Relaxed structures: SbFeO2F2

In SbFeO2F2, one Sb atom in 6 was replaced by Ti, Ge or Hf. All runs used one cell of 36 atoms, in which the atoms and the lattice relaxed.

Ti substituting for Sb in SbFeO2F2 (C2/c), 1 in 6, spin-polarized, relaxed in r2SCAN:
36
Lattice="-1.3218 -5.0227 5.3153 -4.6462 -2.5148 -5.3203 7.2818 -2.5085 -5.3128" pbc="T T T"
Sb 2.411 -5.861 -9.382
O 3.018 -4.422 -8.066
O 0.743 -5.595 -7.75
Ti 1.647 -4.544 -6.665
O 2.552 -5.57 -5.555
O -3.426 -2.873 -5.491
Fe -1.606 -3.7 -5.36
O 0.287 -4.405 -5.244
F -2.447 -5.269 -4.408
F 3.431 -2.779 -4.365
F 3.408 -7.806 -4.344
Sb 0.894 -5.872 -3.958
F -1.421 -7.814 -3.569
F 4.466 -5.315 -3.622
F -1.514 -2.74 -3.607
O 1.845 -4.578 -2.805
Fe -2.335 -6.266 -2.691
Fe 3.591 -3.809 -2.668
Fe 3.611 -8.754 -2.611
O -0.546 -5.413 -2.51
F 2.696 -7.261 -1.665
F -3.193 -4.772 -1.729
F 2.806 -2.249 -1.704
Sb 0.33 -4.087 -1.265
F -2.037 -7.221 -0.988
F -2.132 -2.297 -0.962
F 3.811 -4.769 -0.921
O 1.196 -5.482 -0.126
Fe 2.97 -6.277 0.027
Fe -2.946 -3.838 0.018
O 4.746 -7.071 0.145
O -1.193 -4.612 0.164
Sb -0.338 -5.972 1.37
O 0.536 -4.563 2.498
O -1.878 -5.444 2.818
Sb -0.997 -4.038 3.93

Ti substituting for Sb in SbFeO2F2 (C2/c), 1 in 6, spin-polarized, relaxed in PBEsol:
36
Lattice="-1.3046 -5.0253 5.3263 -4.6128 -2.5175 -5.3393 7.2135 -2.5108 -5.3181" pbc="T T T"
Sb 2.384 -5.882 -9.395
O 2.996 -4.434 -8.075
O 0.731 -5.605 -7.766
Ti 1.63 -4.546 -6.681
O 2.525 -5.579 -5.567
O -3.383 -2.881 -5.513
Fe -1.594 -3.702 -5.383
O 0.269 -4.404 -5.265
F -2.477 -5.22 -4.402
F 3.325 -7.788 -4.324
F 3.36 -2.736 -4.324
Sb 0.875 -5.885 -3.97
F 4.46 -5.288 -3.652
F -1.366 -7.762 -3.612
F -1.46 -2.707 -3.65
O 1.837 -4.58 -2.806
Fe -2.324 -6.267 -2.7
Fe 3.564 -3.813 -2.671
Fe 3.577 -8.763 -2.612
O -0.564 -5.402 -2.522
F -3.227 -4.815 -1.715
F 2.741 -2.284 -1.672
F 2.638 -7.31 -1.642
Sb 0.323 -4.075 -1.27
F -1.993 -7.259 -1.014
F -2.072 -2.344 -1.003
F 3.833 -4.798 -0.946
O 1.193 -5.48 -0.124
Fe 2.948 -6.276 0.028
Fe -2.93 -3.847 0.017
O 4.706 -7.079 0.151
O -1.202 -4.622 0.158
Sb -0.328 -5.99 1.365
O 0.543 -4.568 2.498
O -1.873 -5.454 2.823
Sb -0.989 -4.034 3.94

Ge substituting for Sb in SbFeO2F2 (C2/c), 1 in 6, spin-polarized, relaxed in r2SCAN:
36
Lattice="-1.2595 -5.0243 5.3046 -4.7253 -2.5127 -5.3778 7.242 -2.511 -5.2312" pbc="T T T"
Sb 2.242 -5.868 -9.369
O 0.631 -5.603 -7.852
O 2.846 -4.447 -7.92
Fe 4.862 -3.741 -7.827
Ge 1.577 -4.781 -6.635
O -3.502 -2.812 -5.507
O 2.512 -5.614 -5.416
Fe -1.67 -3.659 -5.41
O 0.314 -4.434 -5.345
F -2.497 -5.226 -4.433
F 3.39 -2.746 -4.303
F 3.36 -7.815 -4.243
Sb 0.897 -5.904 -3.931
F -1.497 -7.736 -3.662
F -1.532 -2.719 -3.656
F 4.447 -5.314 -3.572
O 1.815 -4.584 -2.786
Fe -2.372 -6.238 -2.739
Fe 3.557 -3.803 -2.641
O -0.6 -5.351 -2.544
F -3.233 -4.781 -1.734
F 2.79 -2.257 -1.657
F 2.736 -7.226 -1.643
Sb 0.305 -4.08 -1.266
F -2.069 -7.19 -1.047
F -2.151 -2.334 -0.981
F 3.819 -4.757 -0.914
O 1.196 -5.471 -0.139
Fe 2.966 -6.261 0.043
Fe -2.947 -3.87 0.017
O 4.752 -7.065 0.201
O -1.199 -4.636 0.167
Sb -0.308 -5.98 1.376
O 0.586 -4.556 2.489
O -1.818 -5.456 2.823
Sb -0.948 -4.036 3.925

Ge substituting for Sb in SbFeO2F2 (C2/c), 1 in 6, spin-polarized, relaxed in PBEsol:
36
Lattice="-1.2317 -5.0168 5.3411 -4.712 -2.5114 -5.4387 7.168 -2.5055 -5.2452" pbc="T T T"
Sb 2.198 -5.87 -9.42
O 2.833 -4.457 -7.975
O 0.601 -5.581 -7.914
Fe 4.806 -3.736 -7.873
Ge 1.543 -4.761 -6.677
O -3.469 -2.814 -5.579
Fe -1.685 -3.654 -5.472
O 2.475 -5.579 -5.431
O 0.255 -4.43 -5.378
F -2.547 -5.138 -4.436
F 3.307 -2.672 -4.254
F 3.26 -7.766 -4.212
Sb 0.858 -5.897 -3.958
F -1.457 -7.652 -3.757
F -1.492 -2.658 -3.749
F 4.456 -5.256 -3.637
Fe -2.378 -6.221 -2.77
O 1.795 -4.584 -2.791
O -0.634 -5.323 -2.567
Fe 3.525 -3.802 -2.649
F -3.294 -4.835 -1.708
F 2.693 -7.282 -1.588
F 2.719 -2.298 -1.606
Sb 0.293 -4.067 -1.274
F -2.037 -7.241 -1.115
F -2.091 -2.397 -1.068
F 3.843 -4.8 -0.956
O 1.194 -5.465 -0.137
Fe -2.934 -3.872 0.008
Fe 2.955 -6.247 0.06
O 4.723 -7.058 0.229
O -1.21 -4.654 0.156
Sb -0.289 -5.987 1.369
O 0.589 -4.553 2.496
O -1.817 -5.463 2.842
Sb -0.932 -4.032 3.948

Hf substituting for Sb in SbFeO2F2 (C2/c), 1 in 6, spin-polarized, relaxed in r2SCAN:
36
Lattice="-1.2387 -5.0289 5.4511 -4.6088 -2.5151 -5.5176 7.0798 -2.5084 -5.3817" pbc="T T T"
Sb 2.142 -5.918 -9.564
O 2.942 -4.505 -8.404
Fe 4.741 -3.781 -8.167
O 0.635 -5.386 -8.038
Hf 1.54 -4.094 -6.834
O -3.393 -2.915 -5.677
O 2.464 -5.354 -5.612
Fe -1.67 -3.799 -5.467
Fe 4.159 -6.261 -5.405
O 0.129 -4.517 -5.277
F -2.561 -5.206 -4.407
F 3.236 -7.596 -4.294
F 3.203 -2.627 -4.259
Sb 0.953 -5.887 -4.097
F -1.348 -7.678 -3.906
F -1.412 -2.612 -3.881
F 4.439 -5.134 -3.781
O 1.824 -4.598 -2.857
Fe -2.244 -6.297 -2.793
Fe 3.546 -3.767 -2.674
O -0.559 -5.398 -2.579
F -3.139 -4.966 -1.597
F 2.675 -2.39 -1.58
F 1.933 -7.669 -1.396
F -1.322 -7.663 -1.347
Sb 0.31 -4.08 -1.348
F -2.065 -2.387 -1.156
F 3.788 -4.967 -1.101
O 1.175 -5.404 -0.123
O 4.57 -7.198 0.135
Fe 2.858 -6.303 0.06
O -1.18 -4.547 0.201
Sb -0.325 -5.9 1.406
O 0.631 -4.644 2.654
O -1.861 -5.39 2.886
Sb -0.933 -4.099 4.103

Hf substituting for Sb in SbFeO2F2 (C2/c), 1 in 6, spin-polarized, relaxed in PBEsol:
36
Lattice="-1.1667 -5.0303 5.505 -4.6429 -2.5245 -5.6488 6.9658 -2.5145 -5.3721" pbc="T T T"
Sb 1.998 -5.945 -9.661
O 2.84 -4.523 -8.498
O 0.542 -5.434 -8.127
Hf 1.453 -4.147 -6.906
O -3.417 -2.953 -5.823
O 2.368 -5.415 -5.674
Fe -1.741 -3.837 -5.545
Fe 4.055 -6.29 -5.431
O 0.044 -4.525 -5.336
F -2.669 -5.061 -4.339
F -1.338 -7.508 -4.124
F 3.116 -7.472 -4.145
Sb 0.89 -5.893 -4.125
F -1.404 -2.489 -4.105
F 3.11 -2.438 -4.135
F 4.402 -4.982 -3.948
O 1.77 -4.558 -2.914
Fe -2.34 -1.304 -2.878
Fe -2.267 -6.303 -2.84
Fe 3.489 -3.772 -2.685
O -0.617 -5.384 -2.593
F -1.284 -7.756 -1.49
F -3.195 -5.153 -1.495
Sb 0.283 -4.059 -1.368
F -2.043 -2.539 -1.354
F 2.606 -2.532 -1.42
F 1.843 -7.76 -1.305
F 3.794 -5.125 -1.234
O 1.189 -5.389 -0.148
Fe 2.86 -6.27 0.099
O 4.529 -7.212 0.208
O -1.174 -4.531 0.208
Sb -0.285 -5.912 1.383
O 0.679 -4.674 2.665
O -1.817 -5.451 2.916
Sb -0.876 -4.135 4.127
